Relaxed structures: CuMoO4

In CuMoO4, one O atom in 24 (site 6 of 12) was replaced by N or F. All runs used one cell of 36 atoms, in which the atoms and the lattice relaxed.

N substituting for O (site 6 of 12) in CuMoO4 (P-1), 1 in 24, spin-polarized, relaxed in r2SCAN:
36
Lattice="6.2631 0.0004 -0.0227 -0.6373 7.9485 -0.0451 -2.2308 -2.4831 9.1752" pbc="T T T"
O -0.157 5.424 0.165
N 1.698 0.03 0.427
Cu 4.254 5.905 0.534
O 1.69 2.903 1.023
O 2.525 5.769 1.224
Mo 0.906 6.588 1.312
Cu -0.203 3.33 1.49
O 4.241 3.819 1.846
O 5.097 6.814 2.014
Mo 2.6 3.609 2.47
O 0.759 4.464 2.721
O -0.543 1.508 2.79
O 1.557 -0.595 3.196
Mo -0.41 -0.014 3.527
O 2.708 2.242 3.49
O 2.823 4.933 4.007
O 4.282 -0.254 4.346
Cu 0.928 5.184 4.487
Cu 2.49 0.348 4.61
O -0.862 5.83 4.784
O 0.642 0.595 5.116
Mo 3.825 5.481 5.544
O 0.642 3.271 5.686
O 1.86 6.125 5.923
O 4.007 3.973 6.292
O 2.699 1.064 6.359
Mo 0.726 1.843 6.61
O -1.744 -1.345 7.128
O -0.891 1.686 7.302
Cu 3.571 2.127 7.63
Mo 2.488 -1.096 7.782
O 0.899 -0.298 7.755
O 1.781 2.452 8.047
O 1.632 5.425 8.643
Cu -0.851 -0.746 8.721
O 3.437 -0.013 8.929

N substituting for O (site 6 of 12) in CuMoO4 (P-1), 1 in 24, spin-polarized, relaxed in PBEsol (doubtful):
36
Lattice="6.2548 -0.0099 -0.0237 -0.6494 7.8817 -0.0068 -2.2254 -2.4144 9.1465" pbc="T T T"
O -0.177 5.431 0.192
N 1.73 0.08 0.455
Cu 4.216 5.93 0.52
O 1.598 2.932 1.068
O 2.502 5.71 1.261
Mo 0.885 6.543 1.358
Cu -0.215 3.345 1.473
O 4.237 3.772 1.821
O 5.081 6.768 2.03
Mo 2.613 3.612 2.499
O 0.701 4.413 2.745
O -0.568 1.519 2.834
O 1.549 -0.604 3.2
Mo -0.407 -0.017 3.542
O 2.727 2.213 3.48
O 2.751 4.906 3.992
O 4.271 -0.286 4.371
Cu 0.902 5.151 4.496
Cu 2.49 0.359 4.608
O -0.882 5.784 4.761
O 0.645 0.588 5.12
Mo 3.792 5.481 5.557
O 0.649 3.267 5.656
O 1.849 6.079 5.944
O 3.97 3.943 6.255
O 2.703 1.035 6.371
Mo 0.738 1.848 6.611
O -1.721 -1.32 7.115
O -0.88 1.705 7.302
Cu 3.586 2.154 7.613
Mo 2.51 -1.045 7.753
O 0.913 -0.237 7.765
O 1.785 2.486 8.032
Cu -0.77 -0.703 8.715
O 1.591 5.405 8.651
O 3.477 -0.01 8.922

F substituting for O (site 6 of 12) in CuMoO4 (P-1), 1 in 24, spin-polarized, relaxed in r2SCAN:
36
Lattice="6.3172 -0.0351 -0.0237 -0.6886 7.9773 -0.0144 -2.237 -2.4444 9.1246" pbc="T T T"
O -0.068 5.616 0.132
Cu 4.211 6.119 0.425
F 1.72 0.038 0.542
O 1.651 2.976 1.096
O 2.499 5.814 1.262
Mo 0.852 6.366 1.485
Cu -0.251 3.282 1.558
O 4.253 3.784 1.834
O 5.129 6.772 2.059
Mo 2.648 3.62 2.509
O 0.686 4.644 2.652
O -0.595 1.503 2.769
O 1.586 -0.59 3.117
Mo -0.437 -0.01 3.536
O 2.731 2.232 3.499
O 2.774 4.93 3.995
O 4.302 -0.344 4.317
Cu 0.863 5.161 4.533
Cu 2.502 0.298 4.59
O -0.926 5.826 4.78
O 0.6 0.548 5.076
O 0.683 3.254 5.541
Mo 3.812 5.507 5.55
O 1.816 6.084 5.976
O 3.976 3.98 6.278
O 2.66 0.921 6.393
Mo 0.793 1.882 6.562
O -1.734 -1.313 7.068
O -0.831 1.685 7.252
Cu 3.642 2.163 7.524
Mo 2.51 -1.082 7.735
O 0.896 -0.346 7.873
O 1.763 2.558 7.966
Cu -0.892 -0.35 8.524
O 1.673 5.472 8.664
O 3.552 -0.039 8.885

F substituting for O (site 6 of 12) in CuMoO4 (P-1), 1 in 24, spin-polarized, relaxed in PBEsol (doubtful):
36
Lattice="6.2907 -0.0306 -0.0217 -0.6801 7.9482 -0.0061 -2.2263 -2.4275 9.1217" pbc="T T T"
O -0.115 5.623 0.14
Cu 4.195 6.085 0.428
F 1.732 0.019 0.563
O 1.636 2.957 1.098
O 2.494 5.781 1.251
Mo 0.841 6.329 1.507
Cu -0.259 3.22 1.593
O 4.24 3.756 1.836
O 5.097 6.757 2.055
Mo 2.631 3.611 2.513
O 0.673 4.629 2.654
O -0.583 1.502 2.798
O 1.566 -0.59 3.12
Mo -0.425 -0.028 3.547
O 2.712 2.222 3.506
O 2.765 4.921 3.993
O 4.28 -0.328 4.335
Cu 2.488 0.285 4.602
Cu 0.852 5.121 4.554
O -0.911 5.848 4.762
O 0.63 0.551 5.094
Mo 3.793 5.516 5.539
O 0.673 3.267 5.566
O 1.821 6.088 5.966
O 2.69 1.002 6.349
O 3.989 3.995 6.275
Mo 0.791 1.874 6.565
O -1.742 -1.277 7.064
O -0.836 1.7 7.252
Cu 3.638 2.156 7.562
Mo 2.52 -1.076 7.73
O 0.911 -0.29 7.838
O 1.799 2.527 7.977
Cu -0.863 -0.329 8.509
O 1.642 5.444 8.658
O 3.55 -0.041 8.889
